Relaxed structures: HgMg2SeTe2

Biaxial strain was applied to HgMg2SeTe2 in the (0001) plane. Positive strain is tensile. Indices refer to the conventional cell of the ordered crystal (P3m1). The atoms and the rest of the lattice relaxed, so that the only stress is the imposed one.

HgMg2SeTe2 (P3m1), -1.2% biaxial strain in the (0001) plane, relaxed in PBEsol (VASP):
{"group": "P3m1", "cell": {"a": 4.42, "c": 10.951}, "sites": [["Hg", "1c", "2/3", "1/3", 0.1697], ["Mg", "1a", 0, 0, 0.5171], ["Mg", "1b", "1/3", "2/3", 0.8154], ["Se", "1a", 0, 0, 0.7525], ["Te", "1b", "1/3", "2/3", 0.0703], ["Te", "1c", "2/3", "1/3", 0.425]]}

HgMg2SeTe2 (P3m1), +1.2% biaxial strain in the (0001) plane, relaxed in PBEsol (VASP):
{"group": "P3m1", "cell": {"a": 4.527, "c": 10.722}, "sites": [["Hg", "1c", "2/3", "1/3", 0.1657], ["Mg", "1a", 0, 0, 0.5149], ["Mg", "1b", "1/3", "2/3", 0.8124], ["Se", "1a", 0, 0, 0.7554], ["Te", "1b", "1/3", "2/3", 0.0731], ["Te", "1c", "2/3", "1/3", 0.4285]]}

HgMg2SeTe2 (P3m1), +2.4% biaxial strain in the (0001) plane, relaxed in PBEsol (VASP):
{"group": "P3m1", "cell": {"a": 4.581, "c": 10.614}, "sites": [["Hg", "1c", "2/3", "1/3", 0.1639], ["Mg", "1a", 0, 0, 0.5137], ["Mg", "1b", "1/3", "2/3", 0.8111], ["Se", "1a", 0, 0, 0.7566], ["Te", "1b", "1/3", "2/3", 0.0744], ["Te", "1c", "2/3", "1/3", 0.4303]]}

HgMg2SeTe2 (P3m1), +2.4% biaxial strain in the (0001) plane, other dimensions held, relaxed in PBEsol (VASP):
{"group": "P3m1", "cell": {"a": 4.581, "c": 10.834}, "sites": [["Hg", "1c", "2/3", "1/3", 0.1656], ["Mg", "1a", 0, 0, 0.5143], ["Mg", "1b", "1/3", "2/3", 0.8135], ["Se", "1a", 0, 0, 0.7543], ["Te", "1b", "1/3", "2/3", 0.0742], ["Te", "1c", "2/3", "1/3", 0.4281]]}
